Relaxed structures: Ba6Au2Al

Films of Ba6Au2Al with (100) faces were cut to different thicknesses. Each has the bulk's composition, and bare surfaces. Indices refer to the conventional cell of the ordered crystal (Fmmm). The in-plane lattice was held at the bulk's, and all atoms relaxed.

The (100) surface of Ba6Au2Al (Fmmm), 5.7 Å film, relaxed in r2SCAN:
18
Lattice="11.6111 0.0836 0 -1.4713 11.5178 0 0 0 15.8475" pbc="T T F"
Ba 1.325 1.516 6.429
Ba 6.035 2.375 6.357
Ba 8.594 5.302 6.357
Ba 1.546 6.299 6.357
Ba 4.104 9.226 6.357
Ba 8.815 10.085 6.429
Al 5.07 5.801 6.667
Au 9.544 1.89 6.971
Au 0.596 9.711 6.971
Au 7.137 3.994 8.876
Au 3.003 7.607 8.876
Al 0 0 9.181
Ba 3.745 4.285 9.419
Ba 6.395 7.317 9.419
Ba 8.087 0.582 9.49
Ba 10.646 3.509 9.49
Ba -0.506 8.092 9.49
Ba 2.053 11.02 9.49

The (100) surface of Ba6Au2Al (Fmmm), 5.7 Å film, relaxed in PBEsol:
18
Lattice="11.2819 0.0004 0 -1.5097 11.1804 0 0 0 15.8475" pbc="T T F"
Ba 1.313 1.503 6.397
Ba 5.833 2.23 6.38
Ba 8.343 5.102 6.38
Ba 1.429 6.079 6.38
Ba 3.939 8.951 6.38
Ba 8.459 9.678 6.397
Al 4.886 5.59 6.784
Au 9.307 1.727 7.018
Au 0.466 9.454 7.018
Au 6.861 3.864 8.83
Au 2.911 7.317 8.83
Al 0 0 9.064
Ba 7.825 0.489 9.468
Ba 10.335 3.361 9.468
Ba 3.573 4.088 9.451
Ba 6.199 7.093 9.451
Ba -0.563 7.82 9.468
Ba 1.948 10.692 9.468

The (100) surface of Ba6Au2Al (Fmmm), 8.5 Å film, relaxed in r2SCAN:
27
Lattice="11.6111 0.0836 0 -1.4713 11.5178 0 0 0 18.695" pbc="T T F"
Ba 1.294 1.481 6.419
Ba 8.845 10.12 6.419
Ba 6.073 2.412 6.468
Ba 8.563 5.26 6.468
Al 5.07 5.801 6.46
Ba 1.577 6.342 6.468
Ba 4.066 9.19 6.468
Au 9.512 1.918 6.726
Au 0.628 9.683 6.726
Al 0 0 9.348
Ba 8.139 0.547 9.348
Ba 10.687 3.463 9.348
Au 7.13 4 9.348
Ba 3.768 4.311 9.348
Ba 6.372 7.291 9.348
Au 3.01 7.601 9.348
Ba -0.547 8.139 9.348
Ba 2.001 11.054 9.348
Au 9.512 1.918 11.969
Au 0.628 9.683 11.969
Ba 6.073 2.412 12.227
Ba 8.563 5.26 12.227
Al 5.07 5.801 12.235
Ba 1.577 6.342 12.227
Ba 4.066 9.19 12.227
Ba 1.294 1.481 12.276
Ba 8.845 10.12 12.276

The (100) surface of Ba6Au2Al (Fmmm), 8.5 Å film, relaxed in PBEsol:
27
Lattice="11.2819 0.0004 0 -1.5097 11.1804 0 0 0 18.695" pbc="T T F"
Ba 1.269 1.452 6.44
Ba 8.503 9.729 6.44
Ba 5.887 2.265 6.531
Ba 8.315 5.044 6.531
Ba 1.457 6.137 6.531
Ba 3.886 8.916 6.531
Al 4.886 5.59 6.561
Au 9.254 1.773 6.8
Au 0.518 9.408 6.8
Al 0 0 9.348
Ba 7.881 0.432 9.348
Ba 10.399 3.313 9.348
Au 6.866 3.86 9.348
Ba 3.586 4.103 9.348
Ba 6.186 7.078 9.348
Au 2.906 7.321 9.348
Ba -0.627 7.868 9.348
Ba 1.891 10.749 9.348
Au 9.254 1.773 11.896
Au 0.518 9.408 11.896
Al 4.886 5.59 12.134
Ba 5.887 2.265 12.164
Ba 8.315 5.044 12.164
Ba 1.457 6.137 12.164
Ba 3.886 8.916 12.164
Ba 1.269 1.452 12.255
Ba 8.503 9.729 12.255

The (100) surface of Ba6Au2Al (Fmmm), 11.4 Å film, relaxed in r2SCAN:
36
Lattice="11.6111 0.0836 0 -1.4713 11.5178 0 0 0 21.5425" pbc="T T F"
Ba 1.315 1.504 6.341
Ba 8.825 10.097 6.341
Ba 6.103 2.376 6.431
Ba 8.602 5.235 6.431
Al 5.07 5.801 6.401
Ba 1.538 6.366 6.431
Ba 4.037 9.225 6.431
Au 9.556 1.88 6.795
Au 0.584 9.721 6.795
Al 0 0 9.155
Au 7.181 3.955 9.16
Au 2.958 7.646 9.16
Ba 3.793 4.339 9.309
Ba 6.347 7.262 9.309
Ba 8.173 0.566 9.432
Ba 10.673 3.426 9.432
Ba -0.533 8.175 9.432
Ba 1.967 11.035 9.432
Ba 6.008 2.458 12.111
Ba 8.508 5.318 12.111
Ba 1.632 6.283 12.111
Ba 4.132 9.143 12.111
Ba 1.277 1.461 12.234
Ba 8.863 10.14 12.234
Au 9.5 1.929 12.382
Al 5.07 5.801 12.387
Au 0.64 9.672 12.382
Au 7.125 4.004 14.748
Au 3.015 7.597 14.748
Al 0 0 15.141
Ba 8.079 0.649 15.112
Ba 10.578 3.508 15.112
Ba -0.438 8.093 15.112
Ba 2.061 10.953 15.112
Ba 3.755 4.296 15.201
Ba 6.385 7.305 15.201

The (100) surface of Ba6Au2Al (Fmmm), 11.4 Å film, relaxed in PBEsol:
36
Lattice="11.2819 0.0004 0 -1.5097 11.1804 0 0 0 21.5425" pbc="T T F"
Ba 1.306 1.495 6.373
Ba 8.466 9.686 6.373
Ba 5.924 2.219 6.524
Ba 8.366 5.013 6.524
Al 4.886 5.59 6.519
Ba 1.406 6.168 6.524
Ba 3.848 8.961 6.524
Au 9.335 1.702 6.918
Au 0.437 9.479 6.918
Al 0 0 9.106
Au 6.947 3.789 9.175
Au 2.825 7.392 9.175
Ba 3.637 4.161 9.364
Ba 6.135 7.019 9.364
Ba 7.916 0.465 9.478
Ba 10.371 3.274 9.478
Ba -0.598 7.907 9.478
Ba 1.856 10.716 9.478
Ba 5.797 2.317 12.065
Ba 8.252 5.126 12.065
Ba 1.52 6.055 12.065
Ba 3.975 8.864 12.065
Ba 1.249 1.429 12.178
Ba 8.523 9.752 12.178
Au 9.221 1.802 12.367
Al 4.886 5.59 12.437
Au 0.552 9.379 12.367
Au 6.833 3.889 14.624
Au 2.939 7.292 14.624
Al 0 0 15.024
Ba 7.802 0.578 15.019
Ba 10.244 3.371 15.019
Ba -0.472 7.809 15.019
Ba 1.97 10.603 15.019
Ba 3.58 4.096 15.169
Ba 6.192 7.085 15.169
